Relaxed structures: GaAl3N4

In strained GaAl3N4, one Ga atom in 4 was replaced by Sn or Pb. All runs used one cell of 32 atoms, in which the atoms and the lattice normal to the strained plane relaxed.

Sn substituting for Ga in GaAl3N4 (P-42m), under -3% of biaxial strain in the (001) plane, 1 in 4, relaxed in PBEsol (VASP):
{"group": "I-42m", "cell": {"a": 8.549, "c": 9.213}, "sites": [["Al", "8i", 0.2464, 0.2464, 0.4992], ["Al", "16j", 0.001, 0.253, 0.7469], ["Ga", "2b", 0, 0, 0.5], ["Ga", "4c", 0, 0.5, 0], ["N", "8i", 0.1265, 0.1265, 0.6278], ["N", "8i", 0.1349, 0.1349, 0.1341], ["N", "16j", 0.1265, 0.3717, 0.8736], ["Sn", "2a", 0, 0, 0]]}

Pb substituting for Ga in GaAl3N4 (P-42m), under -3% of biaxial strain in the (001) plane, 1 in 4, spin-polarized, relaxed in PBEsol (VASP):
{"group": "I-42m", "cell": {"a": 8.549, "c": 9.3}, "sites": [["Al", "8i", 0.246, 0.246, 0.5008], ["Al", "16j", 0.0001, 0.254, 0.2545], ["Ga", "2b", 0, 0, 0.5], ["Ga", "4c", 0, 0.5, 0], ["N", "8i", 0.1249, 0.1249, 0.6276], ["N", "8i", 0.146, 0.146, 0.1446], ["N", "16j", 0.1252, 0.371, 0.8751], ["Pb", "2a", 0, 0, 0]]}
